Crystal record: Sn2Sb2Te5 (P-3m1)

The starting structure is a calculated one, made by putting other elements into a structure from the Materials Project or the Crystallography Open Database and relaxing it with the learned potential PET-OMat.

Method
The geometry is from r2SCAN+rVV10 (VASP, 450 eV cutoff) under symmetry constraints. Single-point runs followed with the hybrid HSE06 (VASP). Values from rev-vdW-DF2 (VASP) follow a separate relaxation.

Computing times, on virtual CPUs of a shared AMD EPYC server
Method | k-points | One run
r2SCAN+rVV10 (VASP) | 8×8×2 | 3.9 min on 2 CPUs
rev-vdW-DF2 (VASP) | 8×8×2 | 2.8 min on 1 CPU
MVS (VASP) | 8×8×2 | 4.8 min on 1 CPU
LAK (VASP) | 8×8×2 | 13 min on 1 CPU
HSE06 (VASP) | 4×4×1 | 4.2 min on 4 CPUs
One run is the wall time to compute the 9-atom cell from scratch, at fixed geometry with those k-points, plus any analysis of its bands, orbitals and charges, which differs between methods.

Spin-orbit coupling is left out of the properties listed below, though the crystal holds Sb and Te.

Structure
data_Sn2Sb2Te5
_symmetry_space_group_name_H-M 'P-3m1'
_symmetry_Int_Tables_number 164
_cell_length_a 4.37
_cell_length_b 4.37
_cell_length_c 17.676
_cell_angle_alpha 90
_cell_angle_beta 90
_cell_angle_gamma 120
loop_
_atom_site_label
_atom_site_fract_x
_atom_site_fract_y
_atom_site_fract_z
Sn1 0.3333 0.6667 0.1072
Sb1 0 0 0.3235
Te1 0 0 0
Te2 0.3333 0.6667 0.4164
Te3 0.6667 0.3333 0.2122

Sn has 6 Te at 3.13 to 3.16 Å; Sb has 6 Te at 3.01 to 3.20 Å.

Properties
Property | r2SCAN+rVV10 | HSE06 | rev-vdW-DF2
Band gap (eV) | 0.34 | 0.49 | 0.11
Formation energy (eV/atom) | −0.200 | n/a | −0.208
Volume per atom (Å³) | 32.49 | n/a | 32.55
Harmonic-mean electron mass (m_e) | 0.094 | n/a | n/a
Harmonic-mean hole mass (m_e) | 0.11 | n/a | n/a

In r2SCAN+rVV10 the valence edge is mainly Te p; the conduction edge is mainly Sb p and Sn p. Local-orbital vdW-DF2 in the program SIESTA disagrees on the volume per atom, giving 37.80 Å³.